Computed properties of Hf2ZrTiC2N2 (Cm)

Hf2ZrTiC2N2 was modelled from Hf2ZrTiN4 (Cm; itself made from ZrN by substitution) by making a 1 + 1 superlattice of N and C (100) planes (on the ordered crystal's own axes).

How was it computed?
r2SCAN: meta-GGA DFT (VASP), gave the structure
PET-MAD-S 1.6: machine-learned potential, relaxed for itself
LDA: plane-wave DFT (VASP), relaxed for itself

Computing times, on virtual CPUs of a shared Intel Xeon server
Method | k-points | One run
r2SCAN (VASP) | 13×13×7 | not given
r2SCAN (GPAW) | 13×13×7 | 30 min on 8 CPUs
LDA (VASP) | 13×13×7 | not given
r2SCAN+rVV10 (VASP) | 13×13×7 | not given
PET-MAD-S 1.6 | n/a | under 1 s on 1 CPU
One run is the wall time to compute the 8-atom cell from scratch, at fixed geometry with those k-points, plus any analysis of its bands, orbitals and charges, which differs between methods.

The formation energy's elemental references include diamond-cubic C. The density of states is a broadened average over interpolated bands, and can be 20% or more from the value at the Fermi level itself.

Where are the atoms?
The crystal is monoclinic (Cm). Its primitive cell in JSON:
{"lattice_angstrom": [[0.0, 3.207, 0.0], [0.9219, -1.6035, 5.2422], [5.5504, 0.0, 0.0004]], "species": ["C", "C", "N", "N", "Ti", "Zr", "Hf", "Hf"], "fractional": [[0.9978, 0.9956, 0.0086], [0.4943, 0.9887, 0.4937], [0.2516, 0.5032, 0.2474], [0.7534, 0.5067, 0.7511], [0.8814, 0.7629, 0.3725], [0.1238, 0.2476, 0.6222], [0.6232, 0.2465, 0.1284], [0.3744, 0.7488, 0.8761]]}

What does the calculation predict?
Property | r2SCAN | PET-MAD-S 1.6 | LDA
Formation energy (eV/atom) | −1.586 | −1.576 | −1.603
Volume per atom (Å³) | 11.66 | 11.69 | 11.23
Bulk modulus (GPa) | n/a | 229 | n/a
Density of states within 0.4 eV of E_F (states/eV per atom) | 0.25 | n/a | 0.26

It has no band gap in r2SCAN, and the states at the Fermi level are mainly Ti d and Hf d.

What is known of its stability?
At 0 K, PET-MAD-S 1.6 finds no imaginary vibration in a supercell of 16 atoms.